Monoclinic Au2HfS3 from first principles

This crystal was derived from Au2SnS3 (Cc; itself made from Cu2SnS3 by substitution) by replacing Sn by Hf.

VASP relaxed the cell in PBE, with PBE PAW potentials (S, Hf_pv, Au), a 450 eV cutoff, Gaussian smearing of 0.02 eV. That geometry also served for the hybrid HSE06@PBE (GPAW) and SCAN (VASP). A copy was also relaxed with the machine-learned potential PET-OMat-S.

Computing times, on virtual CPUs of a shared server
Method | k-points | One run
PBE (VASP) | 4×4×4 | not given
SCAN (VASP) | 4×4×4 | not given
HSE06@PBE (GPAW) | 2×2×2 | 95 s on 4 CPUs
PET-OMat-S | n/a | under 1 s on 1 CPU
One run is the wall time to compute the 12-atom cell from scratch, at fixed geometry with those k-points, plus any analysis of its bands, orbitals and charges, which differs between methods.

The cell's proportions changed by 23% as it relaxed. The formation energy's elemental references include the S8 molecule.

Property | Method and value
Band gap (eV) | PBE gives 2.15, HSE06@PBE gives 3.02, SCAN gives 2.36
Formation energy (eV/atom) | PBE gives −0.683, PET-OMat-S gives −0.683
Volume per atom (Å³) | PBE gives 28.76, PET-OMat-S gives 29.29
Bulk modulus (GPa) | PET-OMat-S gives 6
Harmonic-mean hole mass (m_e) | PBE gives 1.10

In PBE the valence edge is mainly Au d and S p.

At 0 K, PET-OMat-S finds no imaginary vibration in a supercell of 24 atoms.

The crystal is monoclinic (Cc). Its primitive cell in POSCAR format:
Au2HfS3
1.0
3.628 -6.9652 0.387
3.628 6.9652 0.387
-1.7813 0 6.6392
S Hf Au
6 2 4
Direct
0.9742 0.0857 0.2989
0.0857 0.9742 0.7989
0.9487 0.3539 0.8591
0.3539 0.9487 0.3591
0.516 0.6697 0.8484
0.6697 0.516 0.3484
0.0148 0.8444 0.4533
0.8444 0.0148 0.9533
0.8215 0.4372 0.1144
0.8057 0.4229 0.5969
0.4372 0.8215 0.6144
0.4229 0.8057 0.0969

Hf has 4 S at 2.40 to 2.46 Å.